Relaxed structures: La3TiBi5

In La3TiBi5, one La atom in 12 was replaced by K, Ca or Sc. All runs used one cell of 36 atoms, in which the atoms and the lattice relaxed.

La3TiBi5 (P63/mcm), relaxed in r2SCAN:
{"group": "P6_3/mcm", "cell": {"a": 9.802, "c": 6.516}, "sites": [["Bi", "4d", "1/3", "2/3", 0], ["Bi", "6g", 0, 0.2488, 0.75], ["La", "6g", 0, 0.3807, 0.25], ["Ti", "2b", 0, 0, 0]]}

La3TiBi5 (P63/mcm), relaxed in HSE06:
{"group": "P6_3/mcm", "cell": {"a": 9.755, "c": 6.477}, "sites": [["Bi", "4d", "1/3", "2/3", 0], ["Bi", "6g", 0, 0.2491, 0.75], ["La", "6g", 0, 0.381, 0.25], ["Ti", "2b", 0, 0, 0]]}

K substituting for La in La3TiBi5 (P63/mcm), 1 in 12, relaxed in r2SCAN:
{"group": "Amm2", "cell": {"a": 13.067, "b": 17.031, "c": 9.787}, "sites": [["Bi", "2a", 0, 0, 0.7484], ["Bi", "2b", 0.5, 0, 0.7559], ["Bi", "4c", 0.2475, 0, 0.2453], ["Bi", "4d", 0, 0.1233, 0.1247], ["Bi", "4e", 0.5, 0.1242, 0.1228], ["Bi", "8f", 0.1254, 0.1676, 0.5019], ["Bi", "8f", 0.2498, 0.1228, 0.8745], ["Bi", "8f", 0.3737, 0.1711, 0.501], ["K", "2b", 0.5, 0, 0.3908], ["La", "2a", 0, 0, 0.3822], ["La", "4c", 0.2546, 0, 0.6151], ["La", "4d", 0, 0.1904, 0.8109], ["La", "4e", 0.5, 0.1892, 0.8061], ["La", "8f", 0.2509, 0.1883, 0.1909], ["Ti", "4c", 0.1228, 0, 0.9968], ["Ti", "4c", 0.3756, 0, 0.0031]]}

K substituting for La in La3TiBi5 (P63/mcm), 1 in 12, relaxed in PBEsol:
{"group": "Amm2", "cell": {"a": 12.844, "b": 16.735, "c": 9.645}, "sites": [["Bi", "2a", 0, 0, 0.7446], ["Bi", "2b", 0.5, 0, 0.7521], ["Bi", "4c", 0.2474, 0, 0.2488], ["Bi", "4d", 0, 0.1253, 0.1264], ["Bi", "4e", 0.5, 0.1261, 0.1257], ["Bi", "8f", 0.1253, 0.1674, 0.502], ["Bi", "8f", 0.25, 0.1252, 0.8729], ["Bi", "8f", 0.3742, 0.1704, 0.5005], ["K", "2b", 0.5, 0, 0.3904], ["La", "2a", 0, 0, 0.3831], ["La", "4c", 0.2536, 0, 0.6145], ["La", "4d", 0, 0.1912, 0.8104], ["La", "4e", 0.5, 0.19, 0.8056], ["La", "8f", 0.2504, 0.1892, 0.1919], ["Ti", "4c", 0.1227, 0, 0.9967], ["Ti", "4c", 0.3755, 0, 0.0024]]}

K substituting for La in La3TiBi5 (P63/mcm), 1 in 12, relaxed in HSE06:
{"group": "Amm2", "cell": {"a": 12.989, "b": 16.945, "c": 9.749}, "sites": [["Bi", "2a", 0, 0, 0.7484], ["Bi", "2b", 0.5, 0, 0.756], ["Bi", "4c", 0.248, 0, 0.2451], ["Bi", "4d", 0, 0.1234, 0.1251], ["Bi", "4e", 0.5, 0.1242, 0.1225], ["Bi", "8f", 0.1254, 0.1674, 0.5022], ["Bi", "8f", 0.2499, 0.1231, 0.8744], ["Bi", "8f", 0.3737, 0.1711, 0.5009], ["K", "2b", 0.5, 0, 0.3909], ["La", "2a", 0, 0, 0.3824], ["La", "4c", 0.2544, 0, 0.6151], ["La", "4d", 0, 0.1905, 0.8115], ["La", "4e", 0.5, 0.1892, 0.8057], ["La", "8f", 0.2507, 0.1885, 0.191], ["Ti", "4c", 0.1225, 0, 0.9968], ["Ti", "4c", 0.375, 0, 0.0024]]}

Ca substituting for La in La3TiBi5 (P63/mcm), 1 in 12, relaxed in r2SCAN:
{"group": "Amm2", "cell": {"a": 13.048, "b": 16.954, "c": 9.782}, "sites": [["Bi", "2a", 0, 0, 0.75], ["Bi", "2b", 0.5, 0, 0.7538], ["Bi", "4c", 0.2484, 0, 0.2475], ["Bi", "4d", 0, 0.1241, 0.1244], ["Bi", "4e", 0.5, 0.1244, 0.1271], ["Bi", "8f", 0.1255, 0.167, 0.5005], ["Bi", "8f", 0.2503, 0.1238, 0.8752], ["Bi", "8f", 0.3758, 0.1657, 0.4994], ["Ca", "2b", 0.5, 0, 0.378], ["La", "2a", 0, 0, 0.3814], ["La", "4c", 0.2529, 0, 0.6171], ["La", "4d", 0, 0.1905, 0.8101], ["La", "4e", 0.5, 0.1902, 0.8108], ["La", "8f", 0.251, 0.1901, 0.1897], ["Ti", "4c", 0.1244, 0, 0.9983], ["Ti", "4c", 0.3765, 0, 0.0037]]}

Ca substituting for La in La3TiBi5 (P63/mcm), 1 in 12, relaxed in PBEsol:
{"group": "Amm2", "cell": {"a": 12.828, "b": 16.682, "c": 9.625}, "sites": [["Bi", "2a", 0, 0, 0.7462], ["Bi", "2b", 0.5, 0, 0.749], ["Bi", "4c", 0.2486, 0, 0.2514], ["Bi", "4d", 0, 0.126, 0.1264], ["Bi", "4e", 0.5, 0.1261, 0.1294], ["Bi", "8f", 0.1254, 0.1669, 0.5005], ["Bi", "8f", 0.2503, 0.1257, 0.8733], ["Bi", "8f", 0.3758, 0.1657, 0.4993], ["Ca", "2b", 0.5, 0, 0.3802], ["La", "2a", 0, 0, 0.3828], ["La", "4c", 0.2522, 0, 0.6159], ["La", "4d", 0, 0.1912, 0.8094], ["La", "4e", 0.5, 0.1908, 0.81], ["La", "8f", 0.2506, 0.1908, 0.1905], ["Ti", "4c", 0.1242, 0, 0.9985], ["Ti", "4c", 0.3763, 0, 0.003]]}

Ca substituting for La in La3TiBi5 (P63/mcm), 1 in 12, relaxed in HSE06:
{"group": "Amm2", "cell": {"a": 12.971, "b": 16.873, "c": 9.736}, "sites": [["Bi", "2a", 0, 0, 0.7496], ["Bi", "2b", 0.5, 0, 0.7539], ["Bi", "4c", 0.2484, 0, 0.2474], ["Bi", "4d", 0, 0.1242, 0.1245], ["Bi", "4e", 0.5, 0.1244, 0.1271], ["Bi", "8f", 0.1254, 0.167, 0.5006], ["Bi", "8f", 0.2503, 0.1238, 0.8749], ["Bi", "8f", 0.3757, 0.1659, 0.4996], ["Ca", "2b", 0.5, 0, 0.3796], ["La", "2a", 0, 0, 0.3815], ["La", "4c", 0.2526, 0, 0.6167], ["La", "4d", 0, 0.1907, 0.8101], ["La", "4e", 0.5, 0.1904, 0.8108], ["La", "8f", 0.2509, 0.1902, 0.1897], ["Ti", "4c", 0.1241, 0, 0.9981], ["Ti", "4c", 0.3761, 0, 0.0034]]}

Sc substituting for La in La3TiBi5 (P63/mcm), 1 in 12, relaxed in r2SCAN:
{"group": "Amm2", "cell": {"a": 13.003, "b": 16.867, "c": 9.775}, "sites": [["Bi", "2a", 0, 0, 0.7542], ["Bi", "2b", 0.5, 0, 0.7522], ["Bi", "4c", 0.2488, 0, 0.25], ["Bi", "4d", 0, 0.1229, 0.1359], ["Bi", "4e", 0.5, 0.1245, 0.1253], ["Bi", "8f", 0.1213, 0.1606, 0.4951], ["Bi", "8f", 0.2489, 0.125, 0.8752], ["Bi", "8f", 0.3745, 0.1659, 0.4996], ["La", "2b", 0.5, 0, 0.382], ["La", "4c", 0.2458, 0, 0.6173], ["La", "4d", 0, 0.19, 0.8146], ["La", "4e", 0.5, 0.1908, 0.8105], ["La", "8f", 0.2498, 0.1921, 0.1887], ["Sc", "2a", 0, 0, 0.3634], ["Ti", "4c", 0.1249, 0, 0.0038], ["Ti", "4c", 0.3736, 0, 0.9996]]}

Sc substituting for La in La3TiBi5 (P63/mcm), 1 in 12, relaxed in PBEsol:
{"group": "Amm2", "cell": {"a": 12.79, "b": 16.635, "c": 9.597}, "sites": [["Bi", "2a", 0, 0, 0.7479], ["Bi", "2b", 0.5, 0, 0.746], ["Bi", "4c", 0.2519, 0, 0.254], ["Bi", "4d", 0, 0.1263, 0.1269], ["Bi", "4e", 0.5, 0.1241, 0.1382], ["Bi", "8f", 0.1255, 0.1662, 0.499], ["Bi", "8f", 0.2508, 0.1265, 0.873], ["Bi", "8f", 0.3781, 0.1612, 0.496], ["La", "2a", 0, 0, 0.3829], ["La", "4c", 0.2527, 0, 0.616], ["La", "4d", 0, 0.1913, 0.8091], ["La", "4e", 0.5, 0.1904, 0.8147], ["La", "8f", 0.2503, 0.1925, 0.189], ["Sc", "2b", 0.5, 0, 0.3722], ["Ti", "4c", 0.1265, 0, 0.9999], ["Ti", "4c", 0.3756, 0, 0.0026]]}

Sc substituting for La in La3TiBi5 (P63/mcm), 1 in 12, relaxed in HSE06:
{"group": "Amm2", "cell": {"a": 12.93, "b": 16.794, "c": 9.719}, "sites": [["Bi", "2a", 0, 0, 0.7525], ["Bi", "2b", 0.5, 0, 0.7517], ["Bi", "4c", 0.2489, 0, 0.2499], ["Bi", "4d", 0, 0.1225, 0.1374], ["Bi", "4e", 0.5, 0.1247, 0.1254], ["Bi", "8f", 0.1215, 0.1608, 0.4954], ["Bi", "8f", 0.249, 0.1249, 0.8747], ["Bi", "8f", 0.3745, 0.1659, 0.4994], ["La", "2b", 0.5, 0, 0.3822], ["La", "4c", 0.2463, 0, 0.6166], ["La", "4d", 0, 0.1901, 0.8151], ["La", "4e", 0.5, 0.191, 0.8102], ["La", "8f", 0.2498, 0.1922, 0.1885], ["Sc", "2a", 0, 0, 0.3672], ["Ti", "4c", 0.1247, 0, 0.003], ["Ti", "4c", 0.3737, 0, 0.9995]]}
